Relaxed structures: Ga2AlPSb2

One point defect at a time was put into Ga2AlPSb2: Al-on-Ga antisite (site 2 of 4); Ga vacancy (site 3 of 4); Al-on-Ga antisite (site 3 of 4). The perfect cell has 36 atoms. Its lattice was held, and the atoms relaxed.

A neutral Al-on-Ga antisite (site 2 of 4) in Ga2AlPSb2 (P1), 36-atom cell, relaxed in PBEsol:
36
Lattice="1.9158 -4.1746 -8.1279 7.1435 -2.0914 8.1203 -9.0593 -6.266 0.0117" pbc="T T T"
Sb -2.948 -8.353 -7.12
Ga -1.424 -6.262 -6.776
P 2.861 -4.177 -5.749
Al -4.985 -8.354 -5.456
Sb -0.385 -6.264 -4.378
Ga 1.136 -4.172 -4.015
Sb -3.892 -8.353 -3.068
Sb 5.163 -6.265 -3.071
Ga -2.381 -10.444 -2.696
Ga -2.38 -6.265 -2.695
P 1.918 -8.369 -1.701
P -7.142 -6.266 -1.692
P 1.917 -4.163 -1.704
Ga -5.895 -8.346 -1.396
Al 3.124 -6.266 -1.414
Sb -1.334 -10.444 -0.311
Sb -1.326 -6.264 -0.313
Sb -1.334 -2.086 -0.313
Al 0.218 -8.358 0.048
Al 0.219 -4.171 0.048
Al -8.841 -6.265 0.058
Sb -4.865 -8.354 1.005
Sb 4.193 -6.266 0.991
Ga -3.336 -6.268 1.35
Ga 5.718 -4.179 1.341
P 0.945 -8.356 2.381
P 0.948 -4.178 2.38
Al 2.164 -6.268 2.663
Al 2.165 -2.09 2.665
Sb -2.302 -6.267 3.749
Sb 6.755 -4.176 3.739
Ga -0.776 -8.355 4.119
Ga -0.778 -4.181 4.115
Sb 3.249 -6.269 5.054
Ga 4.762 -4.179 5.422
Ga 1.248 -6.279 6.727

A neutral Al-on-Ga antisite (site 2 of 4) in Ga2AlPSb2 (P1), 36-atom cell, relaxed in r2SCAN:
36
Lattice="1.9192 -4.179 -8.1416 7.1815 -2.1036 8.1452 -9.1013 -6.2834 0.0112" pbc="T T T"
Sb -2.964 -8.369 -7.13
Ga -1.435 -6.273 -6.787
P 2.874 -4.183 -5.761
Al -5.007 -8.372 -5.465
Sb -0.391 -6.278 -4.383
Ga 1.136 -4.181 -4.02
Sb -3.914 -8.374 -3.071
Sb 5.184 -6.279 -3.071
Ga -2.395 -10.47 -2.696
Ga -2.395 -6.279 -2.698
P 1.923 -8.384 -1.692
P -7.178 -6.282 -1.691
P 1.923 -4.178 -1.698
Ga -5.921 -8.37 -1.393
Al 3.145 -6.281 -1.407
Sb -1.342 -10.473 -0.305
Sb -1.337 -6.282 -0.31
Sb -1.342 -2.092 -0.315
Al 0.21 -8.381 0.054
Al -8.889 -6.283 0.056
Al 0.211 -4.184 0.05
Sb -4.883 -8.378 1.013
Sb 4.216 -6.284 1.002
Ga -3.351 -6.285 1.357
Ga 5.747 -4.191 1.353
P 0.954 -8.38 2.391
P 0.956 -4.191 2.386
Al 2.18 -6.287 2.676
Al 2.181 -2.097 2.673
Sb -2.311 -6.288 3.762
Sb 6.79 -4.191 3.756
Ga -0.779 -8.382 4.135
Ga -0.781 -4.195 4.127
Sb 3.266 -6.289 5.072
Ga 4.786 -4.194 5.44
Ga 1.261 -6.298 6.75

A neutral Ga vacancy (site 3 of 4) in Ga2AlPSb2 (P1), 36-atom cell, relaxed in PBEsol:
35
Lattice="1.9158 -4.1746 -8.1279 7.1435 -2.0914 8.1203 -9.0593 -6.266 0.0117" pbc="T T T"
Sb -2.925 -8.321 -7.08
Ga -1.388 -6.203 -6.684
P 2.758 -4.181 -5.862
Al -5.057 -8.438 -5.501
Sb -0.229 -5.837 -4.332
Ga 1.111 -8.227 -3.973
Sb -3.905 -8.351 -3.105
Sb 5.147 -6.277 -3.106
Ga -2.339 -6.249 -2.783
Ga -2.403 -10.448 -2.714
P 1.906 -8.314 -1.674
P -7.085 -6.301 -1.733
P 1.805 -4.152 -1.666
Ga -5.909 -8.44 -1.372
Ga 3.093 -6.179 -1.424
Sb -1.344 -10.478 -0.332
Sb -1.353 -6.234 -0.345
Sb -1.375 -2.074 -0.341
Al 0.18 -8.352 0.041
Al -8.771 -6.29 -0.008
Al 0.232 -4.145 0.111
Sb 4.169 -6.248 0.989
Sb -4.821 -8.401 1.057
Ga -3.336 -6.272 1.357
Ga 5.789 -4.234 1.452
P 0.934 -8.385 2.352
P 0.911 -4.14 2.435
Al 2.094 -2.01 2.624
Al 2.109 -6.26 2.665
Sb -2.281 -6.281 3.763
Sb 6.938 -4.626 3.816
Ga -0.76 -8.502 4.101
Sb 3.223 -6.269 5.053
Ga 4.806 -4.205 5.343
Ga 1.231 -6.25 6.744

A neutral Ga vacancy (site 3 of 4) in Ga2AlPSb2 (P1), 36-atom cell, relaxed in r2SCAN:
35
Lattice="1.9192 -4.179 -8.1416 7.1815 -2.1036 8.1452 -9.1013 -6.2834 0.0112" pbc="T T T"
Sb -2.94 -8.343 -7.102
Ga -1.404 -6.219 -6.723
P 2.848 -4.186 -5.914
Al -5.06 -8.445 -5.509
Sb -0.299 -5.898 -4.346
Ga 1.121 -8.242 -3.972
Sb -3.925 -8.382 -3.103
Sb 5.166 -6.282 -3.097
Ga -2.38 -6.263 -2.757
Ga -2.409 -10.475 -2.708
P 1.908 -8.336 -1.666
P -7.126 -6.32 -1.742
P 1.845 -4.164 -1.6
Ga -5.929 -8.455 -1.366
Ga 3.114 -6.202 -1.41
Sb -1.341 -10.505 -0.328
Sb -1.357 -6.255 -0.332
Sb -1.371 -2.079 -0.338
Al 0.178 -8.374 0.049
Al -8.813 -6.305 -0.015
Al 0.223 -4.16 0.123
Sb 4.187 -6.273 1.002
Sb -4.833 -8.416 1.063
Ga -3.345 -6.285 1.367
Ga 5.803 -4.248 1.42
P 0.945 -8.408 2.361
P 0.921 -4.153 2.445
Al 2.128 -2.026 2.635
Al 2.124 -6.278 2.68
Sb -2.292 -6.299 3.775
Sb 6.904 -4.587 3.806
Ga -0.756 -8.526 4.112
Sb 3.229 -6.288 5.073
Ga 4.806 -4.219 5.385
Ga 1.239 -6.277 6.764

A neutral Al-on-Ga antisite (site 3 of 4) in Ga2AlPSb2 (P1), 36-atom cell, relaxed in PBEsol:
36
Lattice="1.9158 -4.1746 -8.1279 7.1435 -2.0914 8.1203 -9.0593 -6.266 0.0117" pbc="T T T"
Sb -2.948 -8.35 -7.126
Ga -1.421 -6.265 -6.776
P 2.864 -4.176 -5.764
Al -4.982 -8.349 -5.46
Sb -0.386 -6.257 -4.377
Al 1.176 -4.175 -4.003
Sb -3.899 -8.354 -3.067
Sb 5.16 -6.265 -3.077
Ga -2.385 -10.443 -2.696
Ga -2.384 -6.267 -2.698
P 1.916 -8.355 -1.701
P -7.142 -6.265 -1.697
P 1.918 -4.178 -1.688
Ga -5.9 -8.351 -1.391
Ga 3.16 -6.271 -1.399
Sb -1.333 -10.441 -0.314
Sb -1.333 -6.266 -0.315
Sb -1.333 -2.088 -0.317
Al 0.218 -8.354 0.046
Al -8.843 -6.265 0.045
Al 0.214 -4.177 0.052
Sb -4.862 -8.355 1.007
Sb 4.196 -6.268 1
Ga 5.721 -4.178 1.342
Ga -3.338 -6.265 1.353
P 0.939 -8.356 2.38
P 0.938 -4.18 2.382
Al 2.156 -6.268 2.662
Al 2.161 -2.095 2.658
Sb 6.757 -4.185 3.741
Sb -2.303 -6.266 3.752
Ga -0.785 -8.357 4.118
Ga -0.785 -4.176 4.121
Sb 3.246 -6.268 5.051
Ga 4.76 -4.178 5.42
Ga 1.241 -6.269 6.722

A neutral Al-on-Ga antisite (site 3 of 4) in Ga2AlPSb2 (P1), 36-atom cell, relaxed in r2SCAN:
36
Lattice="1.9192 -4.179 -8.1416 7.1815 -2.1036 8.1452 -9.1013 -6.2834 0.0112" pbc="T T T"
Sb -2.964 -8.368 -7.135
Ga -1.433 -6.277 -6.787
P 2.874 -4.182 -5.77
Al -5.004 -8.367 -5.468
Sb -0.391 -6.271 -4.382
Al 1.174 -4.184 -4.01
Sb -3.918 -8.374 -3.07
Sb 5.183 -6.28 -3.076
Ga -2.399 -10.469 -2.695
Ga -2.397 -6.281 -2.701
P 1.921 -8.376 -1.693
P -7.18 -6.281 -1.695
P 1.921 -4.187 -1.689
Ga -5.924 -8.372 -1.39
Ga 3.178 -6.286 -1.394
Sb -1.341 -10.47 -0.307
Sb -1.341 -6.283 -0.311
Sb -1.341 -2.094 -0.317
Al -8.891 -6.283 0.047
Al 0.211 -8.377 0.053
Al 0.209 -4.189 0.053
Sb -4.882 -8.378 1.014
Sb 4.218 -6.285 1.011
Ga -3.353 -6.283 1.359
Ga 5.748 -4.189 1.352
P 0.949 -8.38 2.389
P 0.949 -4.193 2.387
Al 2.173 -6.287 2.675
Al 2.177 -2.102 2.668
Sb -2.313 -6.287 3.764
Sb 6.79 -4.2 3.757
Ga -0.788 -8.383 4.133
Ga -0.788 -4.192 4.131
Sb 3.265 -6.289 5.07
Ga 4.785 -4.194 5.439
Ga 1.255 -6.291 6.746
